Crystal record: Ba6Au3SbAs2 (Immm)

Ba6Au3SbAs2 was built from Ba2AuSb (Fm-3m) by replacing 66.7% of the Sb by As in an ordered pattern.

Structure relaxed by HSE06 in our DFT code. Relaxed separately: r2SCAN (our DFT code) and the machine-learned potential PET-OMat-S.

Computing times, on virtual CPUs of a shared AMD EPYC server
Method | k-points | One run
HSE06 (our DFT code) | 4×4×4 | 83 s on 6 CPUs
r2SCAN (our DFT code) | 5×5×5 | 2.3 min on 1 CPU
r2SCAN+D4 (our DFT code) | 5×5×5 | 60 s on 2 CPUs
MGGAC (VASP) | 5×5×5 | not given
PBE0-1/3 (our DFT code) | 3×3×3 | 2.3 min on 2 CPUs
PET-OMat-S | n/a | under 1 s on 1 CPU
One run is the wall time to compute the 12-atom cell from scratch, at fixed geometry with those k-points, plus any analysis of its bands, orbitals and charges, which differs between methods. Semilocal runs correct the energies, forces and stresses of HSE06 (our DFT code) and PBE0-1/3 (our DFT code) for a coarse k-mesh, and a single run's time leaves them out.

Spin-orbit coupling is left out of the properties listed below, though the crystal holds Sb.

The crystal is orthorhombic (Immm). Its primitive cell in fractional coordinates:
a, b, c = 5.713, 8.092, 9.894 Å; α, β, γ = 65.86°, 106.78°, 90°
Sb 0 0.5 0
As 0.3329 0.1671 0.6658
As 0.6671 0.8329 0.3342
Ba 0.5 0.2384 0
Ba 0.8288 0.9265 0.6576
Ba 0.1712 0.5841 0.3424
Ba 0.5 0.7617 0
Ba 0.8288 0.4159 0.6576
Ba 0.1712 0.0735 0.3424
Au 0 0 0
Au 0.339 0.661 0.678
Au 0.661 0.339 0.322

Band gap (eV): HSE06 gives 0.90, r2SCAN gives 0.84
Formation energy (eV/atom): HSE06 gives −1.039, r2SCAN gives −1.132, PET-OMat-S gives −0.941
Volume per atom (Å³): HSE06 gives 33.00, r2SCAN gives 32.86, PET-OMat-S gives 33.85
Bulk modulus (GPa): HSE06 gives 35, r2SCAN gives 37, PET-OMat-S gives 33
Shear modulus (GPa): HSE06 gives 21, r2SCAN gives 21, PET-OMat-S gives 17

In HSE06 the gap is indirect. PBE0-1/3 typically makes a semiconductor's gap 1.1 eV too wide. The hybrid PBE0-1/3 in our DFT code disagrees on the band gap, giving 1.81 eV. LDA in the program GPAW disagrees on the band gap, giving 0.43 eV.

At 0 K, PBEsol in our DFT code finds no imaginary vibration at the zone centre.